Relaxed structures: Ni2AgSn

In Ni2AgSn at 4 GPa, every Ag atom was replaced by Cu, Pd, In or Au. Each began in the structure of Ni2AgSn, and the atoms and the lattice relaxed at 4 GPa within its symmetry.

Ni2CuSn (Ama2), at 4 GPa, relaxed in r2SCAN:
{"group": "Ama2", "cell": {"a": 4.223, "b": 9.172, "c": 5.227}, "sites": [["Cu", "4b", 0.25, 0.0751, 0.7664], ["Ni", "4b", 0.25, 0.0787, 0.2434], ["Ni", "4b", 0.25, 0.3358, 0.4968], ["Sn", "4b", 0.25, 0.3304, 0.9934]]}

Ni2CuSn (Ama2), at 4 GPa, relaxed in PBEsol:
{"group": "Ama2", "cell": {"a": 4.207, "b": 9.143, "c": 5.21}, "sites": [["Cu", "4b", 0.25, 0.0754, 0.7659], ["Ni", "4b", 0.25, 0.0788, 0.2435], ["Ni", "4b", 0.25, 0.3362, 0.497], ["Sn", "4b", 0.25, 0.3305, 0.9936]]}

Ni2CuSn (Ama2), at 4 GPa, relaxed in HSE06:
{"group": "Ama2", "cell": {"a": 4.263, "b": 9.2, "c": 5.187}, "sites": [["Cu", "4b", 0.25, 0.074, 0.7668], ["Ni", "4b", 0.25, 0.0792, 0.2473], ["Ni", "4b", 0.25, 0.332, 0.4951], ["Sn", "4b", 0.25, 0.3297, 0.9907]]}

Ni2PdSn (Ama2), at 4 GPa, relaxed in r2SCAN:
{"group": "Ama2", "cell": {"a": 4.315, "b": 9.379, "c": 5.348}, "sites": [["Ni", "4b", 0.25, 0.0782, 0.2417], ["Ni", "4b", 0.25, 0.3406, 0.5103], ["Pd", "4b", 0.25, 0.0866, 0.7544], ["Sn", "4b", 0.25, 0.3318, 0.9936]]}

Ni2PdSn (Ama2), at 4 GPa, relaxed in PBEsol:
{"group": "Ama2", "cell": {"a": 4.297, "b": 9.34, "c": 5.324}, "sites": [["Ni", "4b", 0.25, 0.0783, 0.2418], ["Ni", "4b", 0.25, 0.3405, 0.5095], ["Pd", "4b", 0.25, 0.0863, 0.7549], ["Sn", "4b", 0.25, 0.3319, 0.9938]]}

Ni2PdSn (Ama2), at 4 GPa, relaxed in HSE06:
{"group": "Ama2", "cell": {"a": 4.324, "b": 9.347, "c": 5.329}, "sites": [["Ni", "4b", 0.25, 0.0795, 0.244], ["Ni", "4b", 0.25, 0.3382, 0.5087], ["Pd", "4b", 0.25, 0.0862, 0.7547], ["Sn", "4b", 0.25, 0.3323, 0.9926]]}

Ni2InSn (Ama2), at 4 GPa, relaxed in r2SCAN:
{"group": "Ama2", "cell": {"a": 4.643, "b": 10.227, "c": 5.265}, "sites": [["In", "4b", 0.25, 0.0828, 0.7967], ["Ni", "4b", 0.25, 0.088, 0.2802], ["Ni", "4b", 0.25, 0.3281, 0.4651], ["Sn", "4b", 0.25, 0.3447, 0.958]]}

Ni2InSn (Ama2), at 4 GPa, relaxed in PBEsol:
{"group": "Ama2", "cell": {"a": 4.617, "b": 10.15, "c": 5.247}, "sites": [["In", "4b", 0.25, 0.0825, 0.795], ["Ni", "4b", 0.25, 0.0875, 0.2777], ["Ni", "4b", 0.25, 0.328, 0.4682], ["Sn", "4b", 0.25, 0.3439, 0.9591]]}

Ni2InSn (Ama2), at 4 GPa, relaxed in HSE06:
{"group": "Ama2", "cell": {"a": 4.522, "b": 10.457, "c": 5.272}, "sites": [["In", "4b", 0.25, 0.081, 0.8006], ["Ni", "4b", 0.25, 0.0796, 0.2871], ["Ni", "4b", 0.25, 0.3227, 0.458], ["Sn", "4b", 0.25, 0.3404, 0.9542]]}

Ni2AuSn (Ama2), at 4 GPa, relaxed in r2SCAN:
{"group": "Ama2", "cell": {"a": 4.421, "b": 9.7, "c": 5.352}, "sites": [["Au", "4b", 0.25, 0.0833, 0.7707], ["Ni", "4b", 0.25, 0.0787, 0.2519], ["Ni", "4b", 0.25, 0.3263, 0.4985], ["Sn", "4b", 0.25, 0.3356, 0.9789]]}

Ni2AuSn (Ama2), at 4 GPa, relaxed in PBEsol:
{"group": "Ama2", "cell": {"a": 4.395, "b": 9.652, "c": 5.333}, "sites": [["Au", "4b", 0.25, 0.0834, 0.7691], ["Ni", "4b", 0.25, 0.0786, 0.251], ["Ni", "4b", 0.25, 0.3281, 0.4999], ["Sn", "4b", 0.25, 0.335, 0.98]]}

Ni2AuSn (Ama2), at 4 GPa, relaxed in HSE06:
{"group": "Ama2", "cell": {"a": 4.455, "b": 9.689, "c": 5.304}, "sites": [["Au", "4b", 0.25, 0.0818, 0.7725], ["Ni", "4b", 0.25, 0.0787, 0.2569], ["Ni", "4b", 0.25, 0.3218, 0.4938], ["Sn", "4b", 0.25, 0.3357, 0.9768]]}
